Relaxed structures: Fe2O3

Films of Fe2O3 with (11-20) faces were cut to different thicknesses. Each has the bulk's composition, and bare surfaces. The in-plane lattice was held at the bulk's, and all atoms relaxed.

The (11-20) surface of Fe2O3 (R-3c), 4.7 Å film, spin-polarized, relaxed in r2SCAN:
20
Lattice="7.0394 0.0779 0 -0.6105 5.1338 0 0 0 17.0965" pbc="T T F"
O 2.862 0.854 6.437
O 4.974 2.625 6.39
O 0.047 4.319 6.437
Fe 1.035 0.975 7.244
Fe 4.488 1.113 7.197
Fe 5.46 4.137 7.197
Fe 1.874 4.197 7.244
O 6.23 0.821 7.889
O 3.719 4.429 7.889
O 1.455 2.586 8.205
O 1.76 0.019 8.892
O 4.024 1.862 9.208
O 5.925 3.388 9.208
Fe 2.179 1.631 9.852
Fe 5.765 1.57 9.9
Fe 0.73 3.542 9.852
Fe 4.183 3.68 9.9
O 5.28 0.058 10.706
O 0.352 1.752 10.659
O 2.557 3.421 10.659

The (11-20) surface of Fe2O3 (R-3c), 4.7 Å film, spin-polarized, relaxed in PBEsol (doubtful):
20
Lattice="6.9824 0.0008 0 -0.6617 5.1232 0 0 0 17.0965" pbc="T T F"
O 4.906 2.562 6.489
O 2.746 0.762 6.572
O 0.083 4.362 6.572
Fe 1.016 0.963 7.267
Fe 4.453 1.052 7.27
Fe 5.358 4.073 7.27
Fe 1.813 4.161 7.267
O 6.228 0.774 7.899
O 3.584 4.351 7.899
O 1.415 2.562 8.05
O 1.746 0 9.047
O 3.915 1.789 9.198
O 5.897 3.335 9.198
Fe 5.689 1.511 9.826
Fe 2.144 1.599 9.83
Fe 0.686 3.524 9.83
Fe 4.123 3.614 9.826
O 0.414 1.8 10.525
O 2.415 3.324 10.525
O 5.237 0.001 10.608

The (11-20) surface of Fe2O3 (R-3c), 7.0 Å film, spin-polarized, relaxed in r2SCAN:
30
Lattice="7.0394 0.0779 0 -0.6105 5.1338 0 0 0 19.4452" pbc="T T F"
O 4.974 2.625 6.169
O 2.842 0.822 6.28
O 0.067 4.35 6.28
Fe 4.469 1.124 7
Fe 5.48 4.126 7
Fe 1.062 1.018 7.137
Fe 1.848 4.155 7.137
O 6.239 0.838 7.727
O 3.71 4.413 7.727
O 1.455 2.586 8.125
O 1.76 0.019 8.749
O 3.992 1.778 8.915
O 5.957 3.473 8.915
Fe 5.853 1.543 9.593
Fe 4.096 3.707 9.593
Fe 2.333 1.504 9.852
Fe 0.576 3.668 9.852
O 0.472 1.739 10.53
O 2.437 3.434 10.53
O 5.28 0.058 10.696
O 4.974 2.625 11.32
O 2.719 0.799 11.718
O 0.19 4.374 11.718
Fe 4.581 1.057 12.308
Fe 5.367 4.194 12.308
Fe 0.949 1.086 12.445
Fe 1.96 4.087 12.445
O 6.361 0.861 13.165
O 3.587 4.389 13.165
O 1.455 2.586 13.276

The (11-20) surface of Fe2O3 (R-3c), 7.0 Å film, spin-polarized, relaxed in PBEsol (doubtful):
30
Lattice="6.9824 0.0008 0 -0.6617 5.1232 0 0 0 19.4452" pbc="T T F"
O 4.906 2.562 6.484
O 2.739 0.735 6.605
O 0.091 4.389 6.605
Fe 4.45 1.051 7.272
Fe 5.362 4.073 7.272
Fe 1.005 0.963 7.35
Fe 1.825 4.161 7.35
O 6.22 0.823 7.982
O 3.592 4.301 7.982
O 1.415 2.562 8.21
O 1.746 0 9.026
O 3.867 1.777 9.018
O 5.945 3.348 9.018
Fe 5.659 1.585 9.648
Fe 4.153 3.54 9.648
Fe 2.168 1.584 9.797
Fe 0.661 3.539 9.797
O 5.237 0.001 10.419
O 0.375 1.776 10.427
O 2.454 3.347 10.427
O 4.906 2.562 11.236
O 2.728 0.823 11.463
O 0.101 4.301 11.463
Fe 4.496 0.963 12.095
Fe 5.316 4.161 12.095
Fe 0.959 1.051 12.173
Fe 1.87 4.073 12.173
O 6.23 0.735 12.84
O 3.582 4.389 12.84
O 1.415 2.562 12.961

The (11-20) surface of Fe2O3 (R-3c), 9.4 Å film, spin-polarized, relaxed in r2SCAN:
40
Lattice="7.0394 0.0779 0 -0.6105 5.1338 0 0 0 21.7939" pbc="T T F"
O 4.974 2.625 6.007
O 2.854 0.824 6.102
O 0.055 4.349 6.102
Fe 4.477 1.123 6.839
Fe 5.472 4.128 6.839
Fe 1.053 1.014 6.949
Fe 1.856 4.159 6.949
O 6.239 0.826 7.581
O 3.71 4.425 7.581
O 1.455 2.586 7.947
O 1.76 0.019 8.55
O 4.004 1.793 8.735
O 5.944 3.458 8.735
Fe 5.804 1.497 9.484
Fe 4.144 3.753 9.484
Fe 2.35 1.513 9.622
Fe 0.559 3.66 9.622
O 0.462 1.738 10.347
O 2.447 3.435 10.347
O 5.28 0.058 10.631
O 4.974 2.625 11.163
O 2.753 0.868 11.447
O 0.157 4.304 11.447
Fe 0.864 1.093 12.172
Fe 2.045 4.08 12.172
Fe 4.449 1.186 12.31
Fe 5.499 4.064 12.31
O 6.25 0.891 13.058
O 3.699 4.36 13.058
O 1.455 2.586 13.244
O 1.76 0.019 13.847
O 4.015 1.858 14.213
O 5.934 3.393 14.213
Fe 2.161 1.592 14.845
Fe 0.748 3.581 14.845
Fe 5.777 1.561 14.955
Fe 4.171 3.69 14.955
O 0.361 1.782 15.692
O 2.549 3.391 15.692
O 5.28 0.058 15.786

The (11-20) surface of Fe2O3 (R-3c), 9.4 Å film, spin-polarized, relaxed in PBEsol (doubtful):
40
Lattice="6.9824 0.0008 0 -0.6617 5.1232 0 0 0 21.7939" pbc="T T F"
O 4.906 2.562 6.503
O 2.741 0.737 6.6
O 0.088 4.386 6.6
Fe 0.993 0.961 7.339
Fe 4.452 1.048 7.285
Fe 5.36 4.077 7.285
Fe 1.836 4.162 7.339
O 6.22 0.814 8.016
O 3.592 4.31 8.016
O 1.415 2.562 8.203
O 1.746 0 8.979
O 3.887 1.795 9.03
O 5.925 3.329 9.03
Fe 5.672 1.58 9.713
Fe 4.14 3.545 9.713
Fe 2.179 1.58 9.762
Fe 0.65 3.543 9.762
O 0.4 1.751 10.445
O 2.43 3.372 10.445
O 5.237 0.001 10.57
O 4.906 2.562 11.224
O 2.761 0.811 11.349
O 0.069 4.313 11.349
Fe 0.981 0.982 12.032
Fe 1.848 4.142 12.032
Fe 4.471 0.983 12.081
Fe 5.341 4.141 12.081
O 6.255 0.767 12.764
O 1.415 2.562 12.815
O 3.557 4.357 12.764
O 1.746 0 13.591
O 3.923 1.749 13.778
O 5.889 3.376 13.778
Fe 5.691 1.515 14.509
Fe 2.167 1.601 14.455
Fe 0.663 3.523 14.455
Fe 4.121 3.61 14.509
O 0.419 1.825 15.194
O 2.41 3.299 15.194
O 5.237 0.001 15.291
